Computed properties of NbWCo10Pt2Al2 (Imm2)

This crystal was built from MoCo5PtAl (Amm2; itself made from Co3Al by substitution) by replacing Mo by Nb, then replacing 50% of the Nb by W in an ordered pattern.

Method
Structure relaxed by r2SCAN in the program VASP. Relaxed separately: PBEsol (VASP) and the machine-learned potential PET-OMat-S.

Computing times, on virtual CPUs of a shared Intel Xeon server
Method | k-points | One run
r2SCAN (VASP) | 6×6×6 | not given
r2SCAN (GPAW) | 6×6×6 | 39 min on 8 CPUs
PBEsol (VASP) | 6×6×6 | not given
PET-OMat-S | n/a | under 1 s on 1 CPU
PBEsol+DMFT (w2dynamics) | 8×8×8 | not given
One run is the wall time to compute the 16-atom cell from scratch, at fixed geometry with those k-points, plus any analysis of its bands, orbitals and charges, which differs between methods. DMFT's k-points and times are for primitive cells, which can have fewer atoms, and one run covers its bands and all the iterations of its loop.

r2SCAN tends to overstate a metal's moments. The density of states is a broadened average over interpolated bands, and can be 20% or more from the value at the Fermi level itself. Bulk NbWCo10Pt2Al2 was computed with parallel spins. At its relaxed geometry under PBEsol, one antiparallel start ends within 15 meV per magnetic atom, so the true order is left open. That test may not hold for r2SCAN, which finds much larger moments.

Structure
The crystal is orthorhombic, Imm2 (No. 44), with a = 5.448 Å, b = 8.289 Å, c = 8.709 Å. Its sites are Al 4d (0, 0.249, 0.344); Co 8e (0.252, 0.252, 0.082), 4d (0, 0.248, 0.855), 4c (0.256, 0, 0.411), 4c (0.239, 0, 0.907); W 2a (0, 0, 0.655); Nb 2b (1/2, 0, 0.154); Pt 2a (0, 0, 0.163), 2b (0, 1/2, 0.165).

Stability
At 0 K, PET-OMat-S finds no imaginary vibration in a supercell of 32 atoms.

Properties
Property | r2SCAN | PBEsol | PET-OMat-S
Formation energy (eV/atom) | −0.120 | −0.209 | −0.199
Spin moment per atom (μB) | 0.71 | 0.47 | n/a
Volume per atom (Å³) | 12.29 | 11.87 | 12.33
Bulk modulus (GPa) | n/a | n/a | 193
Density of states within 0.4 eV of E_F (states/eV per atom) | 0.80 | 1.20 | n/a

It has no band gap in r2SCAN, and the states at the Fermi level are mainly Co d. Dynamical mean-field theory (PBEsol+DMFT in w2dynamics; U = 7.3 eV and J = 0.88 eV on Co d; U = 3 eV and J = 0.48 eV on Nb d) describes the paramagnet at 600 K. Such results depend on U and J. The paramagnet is a Fermi liquid. It has a mass enhancement of 1.7 and no large unscreened d moment.